Monoclinic TiMoRu3Co3 from first principles

This crystal was modelled from TaMoRu3Co3 (Pm; itself made from TaMoCo6 by substitution) by replacing Ta by Ti.

How was it computed?
The geometry is from PBE (420 eV cutoff) under symmetry constraints. Values from the machine-learned potential SevenNet-l3i5 and r2SCAN follow a separate relaxation.

Computing times, on virtual CPUs of a shared Intel Xeon (Granite Rapids) server
Method | k-points | One run
PBE | 8×9×8 | 92 s on 6 CPUs
r2SCAN | 8×9×8 | 3.6 min on 2 CPUs
SevenNet-l3i5 | n/a | under 1 s on 1 CPU
One run is the wall time to compute the 8-atom cell from scratch, at fixed geometry with those k-points, plus any analysis of its bands, orbitals and charges, which differs between methods.

The density of states is a broadened average over interpolated bands, and can be 20% or more from the value at the Fermi level itself. The properties listed below are for a state with no moment on Co.

What does the calculation predict?
Method | Formation energy (eV/atom) | Volume per atom (Å³) | Bulk modulus (GPa) | Density of states at E_F (states/eV per atom)
PBE | −0.127 | 12.93 | n/a | 1.20
SevenNet-l3i5 | −0.151 | 13.02 | 240 | n/a
r2SCAN | −0.038 | 12.64 | n/a | 1.06

It has no band gap in PBE, and the states at the Fermi level are mainly Co d and Ru d.

What is known of its stability?
At 0 K, SevenNet-l3i5 finds no imaginary vibration in a supercell of 64 atoms.

Where are the atoms?
The crystal is monoclinic (Pm). Its primitive cell in extended XYZ format, in Å:
8
Lattice="5.3407 0 0.0108 0 4.2382 0 -2.661 0 4.5658" pbc="T T T"
Co 2.715 0 3.063
Co 1.299 0 0.738
Co 0.03 2.119 1.489
Mo 0.031 0 3.009
Ru 4.031 0 0.806
Ru -1.348 2.119 3.82
Ru 1.378 2.119 3.842
Ti 2.583 2.119 1.541